Relaxed structures: Mo2Co3Ni3

In Mo2Co3Ni3, every Ni atom was replaced by Pd or Pt. Each began in the structure of Mo2Co3Ni3, and the atoms and the lattice relaxed within its symmetry.

Mo2Co3Pd3 (Pmmm), held on the lattice of Mo2Co3Ni3, relaxed in PBEsol:
{"group": "Pmmm", "cell": {"a": 3.486, "b": 3.648, "c": 7.112}, "sites": [["Co", "1f", 0.5, 0.5, 0], ["Co", "2s", 0.5, 0, 0.2427], ["Mo", "1a", 0, 0, 0], ["Mo", "1c", 0, 0, 0.5], ["Pd", "1h", 0.5, 0.5, 0.5], ["Pd", "2r", 0, 0.5, 0.2422]]}
